Relaxed structures: NbCrP

Films of NbCrP with (10-10) faces were cut to different thicknesses. Each has the bulk's composition, and bare surfaces. Indices refer to the conventional cell of the ordered crystal (P-62m). The in-plane lattice was held at the bulk's, and all atoms relaxed.

The (10-10) surface of NbCrP (P-62m), 5.5 Å film, spin-polarized, relaxed in PBEsol:
9
Lattice="6.3748 0 0 0 3.3377 0 0 0 17.4872" pbc="T T F"
Nb 4.503 0 6.664
P 0.035 1.669 6.858
Cr 2.416 1.669 7.322
Nb 0.524 0 8.744
P 3.096 0 8.744
Cr 4.784 1.669 8.744
Cr 2.416 1.669 10.166
P 0.035 1.669 10.629
Nb 4.503 0 10.823

The (10-10) surface of NbCrP (P-62m), 11.0 Å film, spin-polarized, relaxed in PBEsol:
18
Lattice="6.3748 0 0 0 3.3377 0 0 0 23.0093" pbc="T T F"
Nb 4.558 0 6.69
P 0.084 1.669 6.86
Cr 2.408 1.669 7.358
P 3.122 0 8.73
Cr 4.762 1.669 8.715
Nb 0.559 0 8.772
Cr 2.384 1.669 10.131
P 6.353 1.669 10.586
Nb 4.455 0 10.982
Nb 1.268 0 12.028
P 3.166 1.669 12.423
Cr 5.571 1.669 12.879
Nb 3.747 0 14.237
P 6.31 0 14.279
Cr 1.575 1.669 14.294
Cr 5.596 1.669 15.651
P 3.271 1.669 16.149
Nb 1.371 0 16.319

The (10-10) surface of NbCrP (P-62m), 22.1 Å film, spin-polarized, relaxed in PBEsol:
36
Lattice="6.3748 0 0 0 3.3377 0 0 0 34.0536" pbc="T T F"
Nb 4.568 0 6.687
P 0.096 1.669 6.86
Cr 2.422 1.669 7.358
P 3.134 0 8.722
Cr 4.774 1.669 8.718
Nb 0.57 0 8.771
Cr 2.396 1.669 10.128
P 6.359 1.669 10.587
Nb 4.454 0 10.978
Nb 1.293 0 12.021
P 3.181 1.669 12.427
Cr 5.569 1.669 12.89
Nb 3.774 0 14.266
P 6.362 0 14.262
Cr 1.572 1.669 14.267
Cr 5.573 1.669 15.635
P 3.178 1.669 16.107
Nb 1.285 0 16.508
Nb 4.472 0 17.545
P 6.365 1.669 17.946
Cr 2.386 1.669 18.419
Nb 0.587 0 19.788
P 3.175 0 19.791
Cr 4.76 1.669 19.787
Cr 2.382 1.669 21.163
P 6.368 1.669 21.627
Nb 4.481 0 22.033
Nb 1.267 0 23.076
P 3.172 1.669 23.466
Cr 5.583 1.669 23.926
Nb 3.757 0 25.282
P 6.322 0 25.331
Cr 1.586 1.669 25.335
Cr 5.609 1.669 26.695
P 3.283 1.669 27.194
Nb 1.38 0 27.367
